Relaxed structures: SrSc2HfO6

In SrSc2HfO6, every Hf atom was replaced by Ti or Zr. Each began in the structure of SrSc2HfO6, and the atoms and the lattice relaxed within its symmetry.

SrSc2HfO6 (P-3m1), relaxed in r2SCAN:
{"group": "P-3m1", "cell": {"a": 3.596, "c": 12.111}, "sites": [["Hf", "1b", 0, 0, 0.5], ["O", "2c", 0, 0, 0.3056], ["O", "2d", "1/3", "2/3", 0.1124], ["O", "2d", "1/3", "2/3", 0.4444], ["Sc", "2d", "1/3", "2/3", 0.2681], ["Sr", "1a", 0, 0, 0]]}

SrSc2TiO6 (P-3m1), unstable to distortion according to a learned potential, relaxed in r2SCAN:
{"group": "P-3m1", "cell": {"a": 3.561, "c": 11.819}, "sites": [["O", "2c", 0, 0, 0.3153], ["O", "2d", "1/3", "2/3", 0.1166], ["O", "2d", "1/3", "2/3", 0.4552], ["Sc", "2d", "1/3", "2/3", 0.2767], ["Sr", "1a", 0, 0, 0], ["Ti", "1b", 0, 0, 0.5]]}

SrSc2ZrO6 (P-3m1), relaxed in r2SCAN:
{"group": "P-3m1", "cell": {"a": 3.6, "c": 12.152}, "sites": [["O", "2c", 0, 0, 0.3036], ["O", "2d", "1/3", "2/3", 0.1118], ["O", "2d", "1/3", "2/3", 0.4433], ["Sc", "2d", "1/3", "2/3", 0.2668], ["Sr", "1a", 0, 0, 0], ["Zr", "1b", 0, 0, 0.5]]}

SrSc2TiO6 (P-3m1), held on the lattice of SrSc2HfO6, relaxed in PBEsol:
{"group": "P-3m1", "cell": {"a": 3.581, "c": 12.035}, "sites": [["O", "2c", 0, 0, 0.3161], ["O", "2d", "1/3", "2/3", 0.1184], ["O", "2d", "1/3", "2/3", 0.4547], ["Sc", "2d", "1/3", "2/3", 0.2771], ["Sr", "1a", 0, 0, 0], ["Ti", "1b", 0, 0, 0.5]]}
